Relaxed structures: Mg2Ge2Se3Te3

Biaxial strain was applied to Mg2Ge2Se3Te3 in the (001) plane. Positive strain is tensile. Indices refer to the conventional cell of the ordered crystal (Cm). The atoms and the rest of the lattice relaxed, so that the only stress is the imposed one.

Mg2Ge2Se3Te3 (Cm), unstable to distortion according to a learned potential, relaxed in rev-vdW-DF2 (VASP):
{"group": "Cm", "cell": {"a": 17.351, "b": 4.102, "c": 7.544, "beta": 94.05}, "sites": [["Ge", "2a", 0.399, 0, 0.1771], ["Ge", "2a", 0.4045, 0.5, 0.6998], ["Mg", "2a", 0.0939, 0.5, 0.8318], ["Mg", "2a", 0.1031, 0, 0.3356], ["Se", "2a", 0.0109, 0, 0.9784], ["Se", "2a", 0.1656, 0, 0.6739], ["Se", "2a", 0.3266, 0.5, 0.3254], ["Te", "2a", 0.0034, 0.5, 0.4737], ["Te", "2a", 0.1849, 0.5, 0.1733], ["Te", "2a", 0.3081, 0, 0.8311]]}

Mg2Ge2Se3Te3 (Cm), -2% biaxial strain in the (001) plane, relaxed in r2SCAN+rVV10 (VASP):
{"group": "Cm", "cell": {"a": 16.81, "b": 3.989, "c": 7.935, "beta": 94.44}, "sites": [["Ge", "2a", 0.3966, 0, 0.1926], ["Ge", "2a", 0.4016, 0.5, 0.7115], ["Mg", "2a", 0.0945, 0.5, 0.8166], ["Mg", "2a", 0.1097, 0, 0.3541], ["Se", "2a", 0.0098, 0, 0.95], ["Se", "2a", 0.1741, 0, 0.6712], ["Se", "2a", 0.3201, 0.5, 0.3202], ["Te", "2a", 0.0033, 0.5, 0.4661], ["Te", "2a", 0.1788, 0.5, 0.1606], ["Te", "2a", 0.3116, 0, 0.8571]]}

Mg2Ge2Se3Te3 (Cm), -2% biaxial strain in the (001) plane, relaxed in rev-vdW-DF2 (VASP):
{"group": "Cm", "cell": {"a": 17.004, "b": 4.02, "c": 7.766, "beta": 93.74}, "sites": [["Ge", "2a", 0.3978, 0, 0.1866], ["Ge", "2a", 0.4041, 0.5, 0.7052], ["Mg", "2a", 0.0937, 0.5, 0.8226], ["Mg", "2a", 0.1065, 0, 0.3418], ["Se", "2a", 0.0099, 0, 0.9672], ["Se", "2a", 0.1697, 0, 0.6692], ["Se", "2a", 0.3226, 0.5, 0.3287], ["Te", "2a", 0.0038, 0.5, 0.4717], ["Te", "2a", 0.1822, 0.5, 0.1612], ["Te", "2a", 0.3097, 0, 0.8458]]}

Mg2Ge2Se3Te3 (Cm), -1% biaxial strain in the (001) plane, relaxed in r2SCAN+rVV10 (VASP):
{"group": "Cm", "cell": {"a": 16.981, "b": 4.03, "c": 7.819, "beta": 94.33}, "sites": [["Ge", "2a", 0.3961, 0, 0.1902], ["Ge", "2a", 0.4028, 0.5, 0.7097], ["Mg", "2a", 0.0944, 0.5, 0.8192], ["Mg", "2a", 0.1084, 0, 0.3516], ["Se", "2a", 0.0098, 0, 0.9539], ["Se", "2a", 0.1727, 0, 0.6726], ["Se", "2a", 0.321, 0.5, 0.3211], ["Te", "2a", 0.0034, 0.5, 0.4658], ["Te", "2a", 0.1802, 0.5, 0.164], ["Te", "2a", 0.3113, 0, 0.8518]]}

Mg2Ge2Se3Te3 (Cm), -1% biaxial strain in the (001) plane, relaxed in rev-vdW-DF2 (VASP):
{"group": "Cm", "cell": {"a": 17.177, "b": 4.061, "c": 7.652, "beta": 93.82}, "sites": [["Ge", "2a", 0.3979, 0, 0.183], ["Ge", "2a", 0.4046, 0.5, 0.7035], ["Mg", "2a", 0.0938, 0.5, 0.8263], ["Mg", "2a", 0.1047, 0, 0.3381], ["Se", "2a", 0.0105, 0, 0.9724], ["Se", "2a", 0.1679, 0, 0.6707], ["Se", "2a", 0.3242, 0.5, 0.3281], ["Te", "2a", 0.0037, 0.5, 0.4723], ["Te", "2a", 0.1836, 0.5, 0.1663], ["Te", "2a", 0.309, 0, 0.8392]]}

Mg2Ge2Se3Te3 (Cm), +1% biaxial strain in the (001) plane, relaxed in r2SCAN+rVV10 (VASP):
{"group": "Cm", "cell": {"a": 17.324, "b": 4.111, "c": 7.564, "beta": 94.39}, "sites": [["Ge", "2a", 0.3954, 0, 0.1846], ["Ge", "2a", 0.4056, 0.5, 0.7065], ["Mg", "2a", 0.095, 0.5, 0.8257], ["Mg", "2a", 0.1039, 0, 0.3419], ["Se", "2a", 0.0114, 0, 0.9662], ["Se", "2a", 0.1693, 0, 0.6744], ["Se", "2a", 0.3234, 0.5, 0.3227], ["Te", "2a", 0.0032, 0.5, 0.4679], ["Te", "2a", 0.1829, 0.5, 0.1728], ["Te", "2a", 0.3101, 0, 0.8372]]}

Mg2Ge2Se3Te3 (Cm), +1% biaxial strain in the (001) plane, relaxed in rev-vdW-DF2 (VASP):
{"group": "Cm", "cell": {"a": 17.524, "b": 4.143, "c": 7.433, "beta": 94.43}, "sites": [["Ge", "2a", 0.401, 0, 0.1683], ["Ge", "2a", 0.4035, 0.5, 0.6917], ["Mg", "2a", 0.0937, 0.5, 0.8395], ["Mg", "2a", 0.1019, 0, 0.3356], ["Se", "2a", 0.0114, 0, 0.986], ["Se", "2a", 0.1627, 0, 0.6797], ["Se", "2a", 0.3295, 0.5, 0.3199], ["Te", "2a", 0.0029, 0.5, 0.4765], ["Te", "2a", 0.1862, 0.5, 0.183], ["Te", "2a", 0.3072, 0, 0.8197]]}

Mg2Ge2Se3Te3 (Cm), +2% biaxial strain in the (001) plane, relaxed in r2SCAN+rVV10 (VASP) (doubtful: the cell's symmetry or starting geometry may have kept it from a lower structure):
{"group": "Cm", "cell": {"a": 17.496, "b": 4.152, "c": 7.296, "beta": 95.61}, "sites": [["Ge", "2a", 0.3927, 0.5, 0.6452], ["Ge", "2a", 0.4126, 0, 0.1471], ["Mg", "2a", 0.0936, 0.5, 0.8616], ["Mg", "2a", 0.1001, 0, 0.348], ["Se", "2a", 0.0137, 0, 0.014], ["Se", "2a", 0.1576, 0, 0.6996], ["Se", "2a", 0.3352, 0.5, 0.2971], ["Te", "2a", 0.0013, 0.5, 0.4885], ["Te", "2a", 0.1884, 0.5, 0.2105], ["Te", "2a", 0.3049, 0, 0.7883]]}

Mg2Ge2Se3Te3 (Cm), +2% biaxial strain in the (001) plane, relaxed in rev-vdW-DF2 (VASP):
{"group": "Cm", "cell": {"a": 17.699, "b": 4.184, "c": 7.303, "beta": 95.81}, "sites": [["Ge", "2a", 0.3953, 0.5, 0.6512], ["Ge", "2a", 0.4105, 0, 0.1445], ["Mg", "2a", 0.0939, 0.5, 0.8613], ["Mg", "2a", 0.1001, 0, 0.3468], ["Se", "2a", 0.0131, 0, 0.0102], ["Se", "2a", 0.1572, 0, 0.6997], ["Se", "2a", 0.3353, 0.5, 0.2967], ["Te", "2a", 0.0016, 0.5, 0.4892], ["Te", "2a", 0.1876, 0.5, 0.2105], ["Te", "2a", 0.3054, 0, 0.7899]]}

Mg2Ge2Se3Te3 (Cm), +2% biaxial strain in the (001) plane, other dimensions held, relaxed in r2SCAN+rVV10 (VASP):
{"group": "Cm", "cell": {"a": 17.496, "b": 4.152, "c": 7.695, "beta": 94.38}, "sites": [["Ge", "2a", 0.3959, 0, 0.1805], ["Ge", "2a", 0.4047, 0.5, 0.6981], ["Mg", "2a", 0.0926, 0.5, 0.83], ["Mg", "2a", 0.1094, 0, 0.3625], ["Se", "2a", 0.0078, 0, 0.953], ["Se", "2a", 0.1696, 0, 0.6879], ["Se", "2a", 0.3232, 0.5, 0.312], ["Te", "2a", 0.0039, 0.5, 0.4628], ["Te", "2a", 0.1809, 0.5, 0.1792], ["Te", "2a", 0.312, 0, 0.834]]}

Mg2Ge2Se3Te3 (Cm), +2% biaxial strain in the (001) plane, other dimensions held, relaxed in rev-vdW-DF2 (VASP):
{"group": "Cm", "cell": {"a": 17.698, "b": 4.184, "c": 7.545, "beta": 94.13}, "sites": [["Ge", "2a", 0.3989, 0, 0.17], ["Ge", "2a", 0.4049, 0.5, 0.6916], ["Mg", "2a", 0.0925, 0.5, 0.8385], ["Mg", "2a", 0.106, 0, 0.3505], ["Se", "2a", 0.009, 0, 0.9724], ["Se", "2a", 0.1648, 0, 0.6876], ["Se", "2a", 0.3271, 0.5, 0.3151], ["Te", "2a", 0.0035, 0.5, 0.47], ["Te", "2a", 0.184, 0.5, 0.1837], ["Te", "2a", 0.3094, 0, 0.8206]]}
